Relaxed structures: Zr4TiC5

In Zr4TiC5, one Zr atom in 12 (site 1 of 2) was replaced by Na, Sc or Hf. All runs used one cell of 30 atoms, in which the atoms and the lattice relaxed.

Zr4TiC5 (C2/m), relaxed in r2SCAN:
{"group": "C2/m", "cell": {"a": 5.691, "b": 3.286, "c": 13.503, "beta": 98.04}, "sites": [["C", "2d", 0, 0.5, 0.5], ["C", "4i", 0.0984, 0, 0.2952], ["C", "4i", 0.1969, 0.5, 0.0907], ["Ti", "2a", 0, 0, 0], ["Zr", "4i", 0.1025, 0.5, 0.8074], ["Zr", "4i", 0.2009, 0, 0.6025]]}

Zr4TiC5 (C2/m), relaxed in PBEsol:
{"group": "C2/m", "cell": {"a": 5.64, "b": 3.258, "c": 13.378, "beta": 98.03}, "sites": [["C", "2d", 0, 0.5, 0.5], ["C", "4i", 0.0984, 0, 0.295], ["C", "4i", 0.1968, 0.5, 0.0903], ["Ti", "2a", 0, 0, 0], ["Zr", "4i", 0.1026, 0.5, 0.8076], ["Zr", "4i", 0.2009, 0, 0.6025]]}

Na substituting for Zr (site 1 of 2) in Zr4TiC5 (C2/m), 1 in 12, relaxed in r2SCAN:
30
Lattice="0 5.7032 -0.0011 -4.942 -2.8516 0.0005 0 -1.9036 13.3984" pbc="T T T"
C -1.647 0.949 1.197
C -3.295 -1.901 1.258
C 0 3.803 1.257
Zr -1.647 -0.963 2.575
Zr -4.932 -0.944 2.567
Zr -3.305 1.907 2.567
C -4.942 -2.852 3.953
C -3.295 0 3.952
C -1.647 2.849 3.952
Zr -3.305 -1.907 5.324
Zr -4.932 0.945 5.324
Zr -1.647 0.961 5.313
C -4.941 -0.952 6.668
C -1.647 -0.954 6.706
C -3.296 1.9 6.667
Zr -3.283 -0.007 8.081
Zr -0.012 -0.007 8.081
Zr -1.647 2.865 8.082
C -3.397 -1.962 9.383
C -4.84 0.889 9.382
C -1.647 1.067 9.382
Na -1.647 -0.953 10.83
Zr -3.295 1.899 10.805
Zr 0 1.899 10.805
C -4.836 -2.793 12.276
C -3.401 0.059 12.276
C -1.647 2.726 12.276
Ti -3.278 -1.895 13.377
Ti -0.017 -1.895 13.377
Ti -1.647 0.93 13.375

Na substituting for Zr (site 1 of 2) in Zr4TiC5 (C2/m), 1 in 12, relaxed in PBEsol:
30
Lattice="0 5.6504 -0.0008 -4.8956 -2.8252 0.0004 0 -1.8854 13.2858" pbc="T T T"
C -3.264 -1.883 1.234
C -1.632 0.941 1.18
C 0 3.767 1.233
Zr -4.886 -0.936 2.55
Zr -3.273 1.889 2.549
Zr -1.632 -0.953 2.555
C -4.895 -2.825 3.917
C -3.265 0 3.917
C -1.632 2.823 3.916
Zr -3.272 -1.889 5.278
Zr -4.887 0.937 5.277
Zr -1.632 0.951 5.269
C -4.895 -0.943 6.618
C -1.632 -0.944 6.648
C -3.265 1.883 6.618
Zr -3.252 -0.007 8.008
Zr -0.011 -0.007 8.008
Zr -1.632 2.837 8.008
C -3.357 -1.939 9.309
C -4.802 0.886 9.308
C -1.632 1.048 9.308
Na -1.632 -0.944 10.74
Zr -3.264 1.882 10.718
Zr 0 1.882 10.718
C -4.798 -2.771 12.171
C -3.361 0.054 12.17
C -1.632 2.711 12.17
Ti -3.246 -1.876 13.272
Ti -0.018 -1.876 13.272
Ti -1.632 0.92 13.27

Sc substituting for Zr (site 1 of 2) in Zr4TiC5 (C2/m), 1 in 12, relaxed in r2SCAN:
30
Lattice="0 5.689 -0.0008 -4.9234 -2.8445 0.0004 0 -1.8982 13.3583" pbc="T T T"
C -3.282 -1.897 1.216
C -1.641 0.948 1.206
C 0 3.792 1.215
Zr -1.641 -0.951 2.569
Zr -4.922 -0.948 2.568
Zr -3.284 1.897 2.568
C -3.282 0 3.941
C -0.001 0 3.941
C -1.641 2.844 3.941
Zr -3.283 -1.898 5.316
Zr -4.922 0.947 5.316
Zr -1.641 0.949 5.314
C -1.641 -0.949 6.679
C -3.282 1.896 6.675
C 0 1.896 6.675
Zr -3.279 -0.003 8.062
Zr -0.003 -0.003 8.062
Zr -1.641 2.847 8.062
C -3.293 -1.904 9.41
C -4.912 0.941 9.41
C -1.641 0.96 9.41
Sc -1.641 -0.949 10.782
Zr -3.282 1.895 10.782
Zr 0 1.895 10.782
C -4.914 -2.841 12.159
C -3.292 0.004 12.159
C -1.641 2.832 12.158
Ti -3.277 -1.895 13.343
Ti -0.005 -1.895 13.343
Ti -1.641 0.94 13.343

Sc substituting for Zr (site 1 of 2) in Zr4TiC5 (C2/m), 1 in 12, relaxed in PBEsol:
30
Lattice="0 5.6382 -0.0009 -4.8794 -2.8191 0.0005 0 -1.8816 13.2406" pbc="T T T"
C -3.253 -1.88 1.198
C -1.626 0.939 1.19
C 0 3.758 1.197
Zr -4.878 -0.94 2.544
Zr -1.626 -0.942 2.544
Zr -3.254 1.879 2.543
C -3.252 0 3.906
C 0 0 3.906
C -1.626 2.818 3.905
Zr -3.254 -1.881 5.268
Zr -4.879 0.938 5.267
Zr -1.626 0.94 5.266
C -1.626 -0.941 6.622
C -3.253 1.879 6.619
C 0 1.879 6.619
Zr -3.25 -0.003 7.99
Zr -0.003 -0.003 7.99
Zr -1.626 2.821 7.99
C -3.261 -1.885 9.332
C -4.872 0.934 9.331
C -1.626 0.947 9.331
Sc -1.626 -0.941 10.689
Zr -3.253 1.878 10.689
Zr 0 1.878 10.689
C -4.873 -2.817 12.053
C -3.259 0.002 12.053
C -1.626 2.81 12.052
Ti -3.248 -1.879 13.227
Ti -0.005 -1.879 13.227
Ti -1.626 0.932 13.226

Hf substituting for Zr (site 1 of 2) in Zr4TiC5 (C2/m), 1 in 12, relaxed in r2SCAN:
30
Lattice="0 5.6845 0.0018 -4.9232 -2.8423 -0.0009 0 -1.8906 13.3566" pbc="T T T"
C -3.282 -1.894 1.206
C -1.641 0.948 1.207
C 0 3.79 1.208
Zr -1.641 -0.947 2.57
Zr -3.282 1.896 2.571
Zr 0 1.896 2.571
C -3.282 0.001 3.943
C 0 0.001 3.943
C -1.641 2.844 3.943
Zr -3.282 -1.893 5.311
Zr -1.641 0.948 5.312
Zr 0 3.791 5.313
C -1.641 -0.945 6.683
C -3.282 1.897 6.684
C 0 1.897 6.684
Zr -4.922 -2.839 8.053
Zr -3.283 0.003 8.054
Zr -1.641 2.844 8.055
C -3.273 -1.887 9.425
C -1.641 0.939 9.425
C -0.009 3.798 9.426
Hf -1.641 -0.944 10.783
Zr -3.282 1.898 10.787
Zr 0 1.898 10.787
C -3.271 -0.003 12.136
C -0.011 -0.003 12.136
C -1.641 2.859 12.137
Ti -3.281 -1.89 13.35
Ti -0.001 -1.89 13.35
Ti -1.641 0.95 13.351

Hf substituting for Zr (site 1 of 2) in Zr4TiC5 (C2/m), 1 in 12, relaxed in PBEsol:
30
Lattice="0 5.6345 0.0024 -4.8818 -2.8173 -0.0012 0 -1.8726 13.2345" pbc="T T T"
C -3.255 -1.877 1.189
C -1.627 0.94 1.191
C 0 3.757 1.192
Zr -1.627 -0.938 2.544
Zr -3.254 1.879 2.546
Zr 0 1.879 2.546
C -3.254 0.002 3.905
C 0 0.002 3.905
C -1.627 2.819 3.906
Zr -3.254 -1.876 5.262
Zr -1.627 0.941 5.263
Zr 0 3.759 5.264
C -1.627 -0.936 6.621
C -3.255 1.881 6.623
C 0 1.881 6.623
Zr -4.881 -2.813 7.979
Zr -3.255 0.004 7.98
Zr -1.627 2.82 7.981
C -3.246 -1.87 9.34
C -1.627 0.933 9.341
C -0.008 3.765 9.342
Hf -1.627 -0.934 10.686
Zr -3.254 1.883 10.69
Zr 0 1.883 10.69
C -3.244 -0.001 12.031
C -0.01 -0.001 12.031
C -1.627 2.833 12.033
Ti -3.254 -1.872 13.229
Ti 0 -1.872 13.229
Ti -1.627 0.944 13.23
